Computed properties of Mo3Co3Cu (R3m)

The starting structure is that of Mo (Fm-3m), with 3/7 of the Mo replaced by Co and 1/7 of the Mo replaced by Cu in one ordered arrangement.

The DFT code relaxed the cell in PBEsol, with the DFT code's soft PAW datasets, plane waves to 420 eV, Gaussian smearing of 0.1 eV. A copy was also relaxed with the machine-learned potential SevenNet-0 and r2SCAN.

Computing times, on virtual CPUs of a shared AMD EPYC server
Method | k-points | One run
PBEsol | 16×16×16 | 2.3 min on 6 CPUs
r2SCAN | 16×16×16 | 2.1 min on 6 CPUs
SevenNet-0 | n/a | under 1 s on 1 CPU
PBEsol+DMFT (w2dynamics) | 14×14×14 | not given
One run is the wall time to compute the 7-atom cell from scratch, at fixed geometry with those k-points, plus any analysis of its bands, orbitals and charges, which differs between methods. DMFT's k-points and times are for primitive cells, which can have fewer atoms, and one run covers its bands and all the iterations of its loop.

A machine-learned potential finds that this structure, once disturbed, distorts and gains at least 154 meV per atom. The density of states is a broadened average over interpolated bands, and can be 20% or more from the value at the Fermi level itself. Bulk Mo3Co3Cu was computed with parallel spins. At its relaxed geometry under PBEsol, the lower of two antiparallel starts ends within 15 meV per magnetic atom, so the true order is left open.

Property | PBEsol | SevenNet-0 | r2SCAN
Formation energy (eV/atom) | 0.275 | 0.185 | n/a
Spin moment per atom (μB) | 0.30 | n/a | 0.67
Volume per atom (Å³) | 12.79 | 13.44 | n/a
Bulk modulus (GPa) | n/a | 171 | n/a
Density of states at E_F (states/eV per atom) | 1.08 | n/a | 0.80

It has no band gap in PBEsol, and the states at the Fermi level are mainly Co d and Mo d. Dynamical mean-field theory (PBEsol+DMFT in w2dynamics; U = 7.3 eV and J = 0.88 eV on Co d; U = 3.2 eV and J = 0.53 eV on Mo d) describes the paramagnet at 600 K. Such results depend on U and J. The paramagnet is a Fermi liquid. It has a mass enhancement of 1.6 and no large unscreened d moment.

At 0 K, SevenNet-0 finds no imaginary vibration at the zone centre. In PBEsol it is unstable against its elements.

The crystal is trigonal, R3m (No. 160, hexagonal axes), with a = 2.639 Å, c = 44.549 Å. Its sites are Co 3a (0, 0, 0.9983), 3a (0, 0, 0.4260), 3a (0, 0, 0.5752); Cu 3a (0, 0, 0.2868); Mo 3a (0, 0, 0.7110), 3a (0, 0, 0.1399), 3a (0, 0, 0.8629).